Relaxed structures: PtNi6

The amount of Pd in PtNi6 was varied, by putting it in place of one Ni atom (site 3 of 3) in cells of 28 and 7 atoms. In each cell the atoms and the lattice relaxed.

Pd substituting for Ni (site 3 of 3) in PtNi6 (R-3m), 4.17% Pd, spin-polarized, relaxed in PBEsol:
{"group": "R3m", "cell": {"a": 5.118, "c": 42.497}, "sites": [["Ni", "3a", 0, 0, 0.1433], ["Ni", "3a", 0, 0, 0.2827], ["Ni", "3a", 0, 0, 0.4298], ["Ni", "3a", 0, 0, 0.5695], ["Ni", "3a", 0, 0, 0.7182], ["Ni", "9b", 0, 0.5, 0.8564], ["Ni", "9b", 0.0008, 0.5004, 0.718], ["Ni", "9b", 0.001, 0.5005, 0.2822], ["Ni", "9b", 0.007, 0.5035, 0.1423], ["Ni", "9b", 0.1671, 0.3343, 0.7637], ["Ni", "9b", 0.1702, 0.3404, 0.9039], ["Pd", "3a", 0, 0, 0.8564], ["Pt", "3a", 0, 0, 0], ["Pt", "9b", 0.1667, 0.3335, 0.3336]]}

Pd substituting for Ni (site 3 of 3) in PtNi6 (R-3m), 16.7% Pd, spin-polarized, relaxed in PBEsol:
7
Lattice="1.2982 2.2485 0 -1.2982 2.2485 0 0 -1.499 14.3124" pbc="T T T"
Pd 0 1.499 0.991
Ni 0 0 3.13
Ni 0 2.998 5.023
Pt 0 1.499 7.183
Ni 0 0 9.344
Ni 0 2.998 11.256
Ni 0 1.499 13.166
